Ti2CoNiPt4Al4 (Cm)

This crystal was derived from TiCoPt2Al2 (Amm2; itself made from TiAl2 by substitution) by replacing 50% of the Co by Ni in an ordered pattern.

We optimised the atoms and lattice with plane-wave r2SCAN in our DFT code, keeping the symmetry. We then ran the hybrid HSE06 (our DFT code) on the result. For comparison we relaxed it with PBEsol (our DFT code) and the machine-learned potential MACE-MPA-0.

Computing times, on virtual CPUs of a shared AMD EPYC server
Method | k-points | One run
r2SCAN (our DFT code) | 6×6×6 | 2.2 min on 1 CPU
r2SCAN (VASP) | 6×6×6 | not given
PBEsol (our DFT code) | 6×6×6 | 78 s on 1 CPU
r2SCAN+rVV10 (our DFT code) | 6×6×6 | 2.5 min on 2 CPUs
HSE06 (our DFT code) | 6×6×6 | 1.8 min on 8 CPUs
HSEsol (our DFT code) | 6×6×6 | 1.7 min on 8 CPUs
MACE-MPA-0 | n/a | under 1 s on 1 CPU
One run is the wall time to compute the 12-atom cell from scratch, at fixed geometry with those k-points, plus any analysis of its bands, orbitals and charges, which differs between methods.

The properties listed below are for a state with no moment on Co or Ni. HSE06 tends to make a metal's bands too wide and its moments too large, so a GGA is often nearer to measurement. The density of states is a broadened average over interpolated bands, and can be 20% or more from the value at the Fermi level itself. A review of the runs doubts the density of states, as the average over energy may be far from the value at the Fermi level itself, and can even change the other way.

The crystal is monoclinic, Cm (No. 8), with a = 7.732 Å, b = 7.844 Å, c = 5.888 Å, β = 109.1°. Its sites are Al 2a (0.753, 0, 0.012), 2a (0.254, 0, 0.017), 4b (0.006, 0.250, 0.022); Ti 2a (0.917, 0, 0.632), 2a (0.400, 0, 0.632); Ni 2a (0.578, 0, 0.309); Co 2a (0.078, 0, 0.311); Pt 4b (0.332, 0.250, 0.328), 4b (0.173, 0.254, 0.694).

Property | Method and value
Formation energy (eV/atom) | r2SCAN gives −0.781, PBEsol gives −0.763, MACE-MPA-0 gives −0.765
Volume per atom (Å³) | r2SCAN gives 14.06, PBEsol gives 13.91, MACE-MPA-0 gives 14.32
Bulk modulus (GPa) | PBEsol gives 191, MACE-MPA-0 gives 175
Density of states within 0.4 eV of E_F (states/eV per atom) | r2SCAN gives 0.65, HSE06 gives 0.51, PBEsol gives 0.68
Shear modulus (GPa) | PBEsol gives 77, MACE-MPA-0 gives 62
Debye temperature from elasticity (K) | PBEsol gives 367, MACE-MPA-0 gives 334

It has no band gap in r2SCAN. It has none in HSE06 or HSEsol either.

At 0 K, PBEsol finds no imaginary vibration at the zone centre.